Relaxed structures: Mg9Si5

In Mg9Si5, one Mg atom in 18 (11-fold site) was replaced by Ni, Mo or Bi. All runs used one cell of 28 atoms, in which the atoms and the lattice relaxed.

Mg9Si5 (P63/m), relaxed in HSE03 (our DFT code):
{"group": "P6_3/m", "cell": {"a": 7.149, "c": 12.28}, "sites": [["Mg", "6h", 0.072, 0.7261, 0.75], ["Mg", "12i", 0.0842, 0.679, 0.0831], ["Si", "2c", "1/3", "2/3", 0.25], ["Si", "4e", 0, 0, 0.101], ["Si", "4f", "1/3", "2/3", 0.5873]]}

Ni substituting for Mg (11-fold site) in Mg9Si5 (P63/m), 1 in 18, relaxed in r2SCAN (our DFT code):
28
Lattice="7.1539 0.0799 0 -3.5075 6.2204 0 0 0 12.0183" pbc="T T T"
Mg -1.838 4.313 0.818
Si 3.636 2.202 1.005
Mg 0.944 2.51 1.126
Mg 0.939 5.82 1.18
Si 7.089 0.138 1.407
Mg 5.569 1.937 3.005
Mg 3.004 4.094 3.005
Si -0.155 4.201 3.005
Ni -1.978 5.652 3.005
Si 7.089 0.138 4.602
Mg 0.939 5.82 4.829
Mg 0.944 2.51 4.883
Si 3.636 2.202 5.004
Mg -1.838 4.313 5.192
Mg 2.697 0.599 7.031
Mg 5.526 2.078 6.968
Mg 2.787 3.806 6.987
Si 0.126 4.204 7.069
Si -3.402 6.219 7.121
Mg 0.816 2.195 9.014
Si 3.691 2.161 9.014
Mg -1.969 4.536 9.014
Mg 1.554 5.871 9.014
Si -3.402 6.219 10.906
Mg 2.697 0.599 10.996
Mg 2.787 3.806 11.041
Si 0.126 4.204 10.959
Mg 5.526 2.078 11.059

Ni substituting for Mg (11-fold site) in Mg9Si5 (P63/m), 1 in 18, relaxed in PBEsol (VASP):
28
Lattice="7.1397 0.0709 0 -3.5083 6.2193 0 0 0 11.9249" pbc="T T T"
Mg -1.839 4.316 0.81
Si 3.618 2.187 1.023
Mg 0.93 2.509 1.115
Mg 0.941 5.807 1.165
Si 7.085 0.13 1.411
Mg 5.559 1.927 2.981
Mg 2.981 4.092 2.981
Si -0.158 4.196 2.981
Ni -1.945 5.689 2.981
Si 7.085 0.13 4.551
Mg 0.93 2.509 4.847
Mg 0.941 5.807 4.798
Si 3.618 2.187 4.94
Mg -1.839 4.316 5.152
Mg 5.513 2.063 6.905
Mg 2.776 3.799 6.929
Mg 2.684 0.594 6.971
Si 0.119 4.199 7.027
Si -3.407 6.217 7.071
Mg 0.806 2.178 8.944
Si 3.681 2.16 8.944
Mg -1.974 4.534 8.944
Mg 1.54 5.864 8.944
Si -3.407 6.217 10.816
Mg 2.684 0.594 10.917
Si 0.119 4.199 10.86
Mg 5.513 2.063 10.983
Mg 2.776 3.799 10.959

Ni substituting for Mg (11-fold site) in Mg9Si5 (P63/m), 1 in 18, relaxed in HSE03 (our DFT code):
28
Lattice="7.1731 0.0759 0 -3.5207 6.2401 0 0 0 11.969" pbc="T T T"
Mg -1.853 4.336 0.809
Si 3.642 2.208 1.008
Mg 0.944 2.498 1.12
Mg 0.938 5.84 1.185
Si 7.098 0.134 1.434
Mg 5.583 1.953 2.992
Mg 2.984 4.1 2.992
Si -0.153 4.202 2.992
Ni -1.956 5.667 2.992
Si 7.098 0.134 4.55
Mg 0.938 5.84 4.799
Mg 0.944 2.498 4.864
Si 3.642 2.208 4.977
Mg -1.853 4.336 5.176
Mg 5.547 2.076 6.933
Mg 2.703 0.597 7.004
Mg 2.79 3.824 6.953
Si 0.126 4.215 7.041
Si -3.41 6.24 7.091
Mg 0.824 2.197 8.977
Si 3.705 2.171 8.977
Mg -1.98 4.548 8.977
Mg 1.559 5.892 8.977
Mg 2.703 0.597 10.949
Si 0.126 4.215 10.912
Si -3.41 6.24 10.863
Mg 5.547 2.076 11.021
Mg 2.79 3.824 11

Ni substituting for Mg (11-fold site) in Mg9Si5 (P63/m), 1 in 18, relaxed in HSE06 (our DFT code):
28
Lattice="7.168 0.0758 0 -3.5182 6.2374 0 0 0 11.9584" pbc="T T T"
Mg -1.858 4.338 0.803
Si 3.638 2.209 1.004
Mg 0.944 2.493 1.117
Mg 0.934 5.841 1.189
Si 7.088 0.137 1.445
Mg 5.575 1.958 2.99
Mg 2.979 4.096 2.99
Si -0.157 4.199 2.99
Ni -1.946 5.662 2.99
Si 7.088 0.137 4.535
Mg 0.934 5.841 4.79
Mg 0.944 2.493 4.862
Si 3.638 2.209 4.975
Mg -1.858 4.338 5.176
Mg 5.545 2.074 6.924
Mg 2.788 3.822 6.949
Mg 2.704 0.595 6.999
Si 0.128 4.212 7.032
Si -3.404 6.236 7.079
Mg 0.825 2.194 8.969
Si 3.705 2.165 8.969
Mg -1.978 4.544 8.969
Mg 1.562 5.89 8.969
Mg 2.704 0.595 10.939
Si 0.128 4.212 10.906
Si -3.404 6.236 10.858
Mg 5.545 2.074 11.013
Mg 2.788 3.822 10.989

Mo substituting for Mg (11-fold site) in Mg9Si5 (P63/m), 1 in 18, relaxed in r2SCAN (our DFT code):
28
Lattice="7.0883 -0.0544 0 -3.5913 6.196 0 0 0 12.0468" pbc="T T T"
Mg -1.865 4.243 0.983
Mg 0.992 5.682 1.035
Mg 0.805 2.537 1.111
Si 3.439 1.977 1.162
Si 0.107 0.056 1.471
Mo 2.2 0.28 3.012
Mg 5.465 1.682 3.012
Mg 2.82 4.008 3.012
Si -0.145 4.279 3.012
Si 0.107 0.056 4.552
Si 3.439 1.977 4.862
Mg 0.805 2.537 4.913
Mg -1.865 4.243 5.041
Mg 0.992 5.682 4.989
Mg 2.585 0.485 6.98
Mg 5.348 1.918 6.972
Mg 2.663 3.599 6.996
Si -0.02 4.101 7.072
Si -3.575 6.18 7.108
Mg 0.702 2.04 9.035
Si 3.558 2.013 9.035
Mg -2.118 4.519 9.035
Mg 1.344 5.712 9.035
Si -0.02 4.101 10.998
Si -3.575 6.18 10.962
Mg 2.585 0.485 11.09
Mg 5.348 1.918 11.098
Mg 2.663 3.599 11.074

Mo substituting for Mg (11-fold site) in Mg9Si5 (P63/m), 1 in 18, relaxed in PBEsol (VASP):
28
Lattice="7.0683 -0.0598 0 -3.586 6.1882 0 0 0 11.988" pbc="T T T"
Mg -1.869 4.246 0.979
Mg 1.033 5.67 0.993
Mg 0.777 2.525 1.082
Si 3.417 1.951 1.171
Si 0.136 0.059 1.546
Mo 2.274 0.322 2.997
Mg 5.444 1.687 2.997
Mg 2.775 3.955 2.997
Si -0.12 4.297 2.997
Si 0.136 0.059 4.448
Si 3.417 1.951 4.823
Mg 0.777 2.525 4.912
Mg -1.869 4.246 5.015
Mg 1.033 5.67 5.001
Mg 2.567 0.475 6.944
Mg 5.319 1.919 6.942
Mg 2.648 3.583 6.963
Si 3.483 6.114 7.031
Si -0.031 4.096 7.059
Mg 0.678 2.021 8.991
Si 3.535 2.002 8.991
Mg -2.143 4.533 8.991
Mg 1.349 5.702 8.991
Si -0.031 4.096 10.923
Mg 2.567 0.475 11.038
Mg 5.319 1.919 11.04
Mg 2.648 3.583 11.019
Si 3.483 6.114 10.951

Mo substituting for Mg (11-fold site) in Mg9Si5 (P63/m), 1 in 18, relaxed in HSE03 (our DFT code):
28
Lattice="7.0937 -0.0597 0 -3.5986 6.2062 0 0 0 12.0392" pbc="T T T"
Mg -1.878 4.251 0.977
Mg 0.994 5.693 1.037
Mg 0.804 2.539 1.115
Si 3.435 1.969 1.169
Si 0.111 0.058 1.485
Mo 2.198 0.266 3.01
Mg 5.464 1.687 3.01
Mg 2.82 4.006 3.01
Si -0.157 4.292 3.01
Si 0.111 0.058 4.535
Si 3.435 1.969 4.85
Mg 0.804 2.539 4.905
Mg -1.878 4.251 5.043
Mg 0.994 5.693 4.983
Mg 2.587 0.484 6.976
Mg 5.353 1.915 6.967
Mg 2.661 3.6 6.989
Si -0.022 4.107 7.064
Si -3.58 6.192 7.097
Mg 0.703 2.043 9.029
Si 3.563 2.015 9.029
Mg -2.122 4.528 9.029
Mg 1.344 5.716 9.029
Si -0.022 4.107 10.995
Si -3.58 6.192 10.962
Mg 2.587 0.484 11.083
Mg 5.353 1.915 11.092
Mg 2.661 3.6 11.07

Mo substituting for Mg (11-fold site) in Mg9Si5 (P63/m), 1 in 18, relaxed in HSE06 (our DFT code):
28
Lattice="7.0903 -0.0596 0 -3.5968 6.2017 0 0 0 12.0317" pbc="T T T"
Mg -1.879 4.247 0.974
Mg 0.987 5.691 1.043
Mg 0.809 2.537 1.119
Si 3.436 1.97 1.164
Si 0.107 0.058 1.478
Mo 2.185 0.26 3.008
Mg 5.459 1.686 3.008
Mg 2.823 4.005 3.008
Si -0.163 4.286 3.008
Si 0.107 0.058 4.538
Si 3.436 1.97 4.852
Mg 0.809 2.537 4.897
Mg -1.879 4.247 5.042
Mg 0.987 5.691 4.973
Mg 2.587 0.485 6.973
Mg 5.352 1.912 6.962
Mg 2.66 3.599 6.984
Si -0.02 4.104 7.056
Si -3.575 6.187 7.097
Mg 0.706 2.044 9.024
Si 3.563 2.014 9.024
Mg -2.118 4.523 9.024
Mg 1.343 5.712 9.024
Si -0.02 4.104 10.991
Si -3.575 6.187 10.951
Mg 2.587 0.485 11.075
Mg 5.352 1.912 11.085
Mg 2.66 3.599 11.063

Bi substituting for Mg (11-fold site) in Mg9Si5 (P63/m), 1 in 18, relaxed in r2SCAN (our DFT code):
28
Lattice="7.1952 0.0084 0 -3.5903 6.2228 0 0 0 12.3846" pbc="T T T"
Si 3.644 2.104 0.991
Mg 0.853 2.502 0.95
Mg 0.944 5.681 1.039
Mg -1.824 4.211 1.051
Si 3.54 6.2 1.108
Bi 2.182 0.665 3.096
Mg 5.76 1.665 3.096
Si 0.079 4.013 3.096
Mg 2.886 4.084 3.096
Mg -1.824 4.211 5.142
Si 3.54 6.2 5.084
Si 3.644 2.104 5.202
Mg 0.853 2.502 5.242
Mg 0.944 5.681 5.154
Mg 2.742 3.748 7.241
Mg 2.611 0.523 7.251
Mg 5.462 1.995 7.251
Si -0.005 4.161 7.276
Si -3.585 6.222 7.547
Si 3.599 2.087 9.288
Mg 0.741 2.192 9.288
Mg -2.078 4.5 9.288
Mg 1.355 5.779 9.288
Si -3.585 6.222 11.029
Mg 2.611 0.523 11.326
Mg 5.462 1.995 11.326
Mg 2.742 3.748 11.335
Si -0.005 4.161 11.301

Bi substituting for Mg (11-fold site) in Mg9Si5 (P63/m), 1 in 18, relaxed in PBEsol (VASP):
28
Lattice="7.1771 0.0163 0 -3.5744 6.1934 0 0 0 12.3288" pbc="T T T"
Mg 0.85 2.494 0.936
Si 3.63 2.101 1.018
Mg -1.815 4.195 1.025
Mg 0.948 5.655 1.035
Si 3.532 6.184 1.093
Bi 2.152 0.589 3.082
Mg 5.714 1.663 3.082
Si 0.069 4.003 3.082
Mg 2.897 4.061 3.082
Si 3.63 2.101 5.146
Mg -1.815 4.195 5.14
Mg 0.948 5.655 5.129
Si 3.532 6.184 5.071
Mg 0.85 2.494 5.229
Mg 2.606 0.536 7.21
Mg 5.449 1.986 7.209
Mg 2.754 3.743 7.2
Si 0.005 4.148 7.255
Si 0.017 0.007 7.546
Si 3.598 2.088 9.247
Mg 0.747 2.209 9.247
Mg -2.04 4.475 9.247
Mg 1.348 5.75 9.247
Si 0.017 0.007 10.947
Si 0.005 4.148 11.239
Mg 2.606 0.536 11.283
Mg 5.449 1.986 11.284
Mg 2.754 3.743 11.293

Bi substituting for Mg (11-fold site) in Mg9Si5 (P63/m), 1 in 18, relaxed in HSE03 (our DFT code):
28
Lattice="7.2007 0.0079 0 -3.5935 6.2269 0 0 0 12.3828" pbc="T T T"
Mg 0.851 2.511 0.949
Si 3.643 2.105 0.997
Mg -1.826 4.218 1.042
Mg 0.957 5.687 1.023
Si 3.553 6.213 1.113
Bi 2.202 0.661 3.096
Mg 5.765 1.664 3.096
Si 0.075 4.037 3.096
Mg 2.893 4.105 3.096
Mg -1.826 4.218 5.15
Si 3.553 6.213 5.079
Si 3.643 2.105 5.194
Mg 0.851 2.511 5.242
Mg 0.957 5.687 5.168
Mg 2.604 0.521 7.243
Mg 5.465 1.988 7.249
Mg 2.742 3.744 7.249
Si -0.009 4.16 7.28
Si 3.607 6.226 7.55
Si 3.599 2.081 9.287
Mg 0.738 2.185 9.287
Mg -2.077 4.498 9.287
Mg 1.345 5.778 9.287
Si 3.607 6.226 11.024
Mg 2.604 0.521 11.331
Mg 5.465 1.988 11.326
Mg 2.742 3.744 11.325
Si -0.009 4.16 11.294

Bi substituting for Mg (11-fold site) in Mg9Si5 (P63/m), 1 in 18, relaxed in HSE06 (our DFT code):
28
Lattice="7.1952 0.0065 0 -3.592 6.2247 0 0 0 12.3727" pbc="T T T"
Mg 0.851 2.51 0.95
Si 3.641 2.103 0.993
Mg -1.825 4.218 1.043
Mg 0.958 5.686 1.019
Si 3.552 6.21 1.114
Bi 2.207 0.676 3.093
Mg 5.768 1.66 3.093
Si 0.077 4.038 3.093
Mg 2.889 4.11 3.093
Mg -1.825 4.218 5.144
Si 3.552 6.21 5.072
Si 3.641 2.103 5.193
Mg 0.851 2.51 5.237
Mg 0.958 5.686 5.168
Mg 2.598 0.518 7.236
Mg 5.46 1.985 7.243
Mg 2.737 3.74 7.246
Si -0.011 4.157 7.273
Si 3.6 6.22 7.543
Si 3.594 2.077 9.279
Mg 0.735 2.178 9.279
Mg -2.08 4.495 9.279
Mg 1.341 5.775 9.279
Si 3.6 6.22 11.016
Mg 2.598 0.518 11.323
Mg 5.46 1.985 11.316
Mg 2.737 3.74 11.313
Si -0.011 4.157 11.286
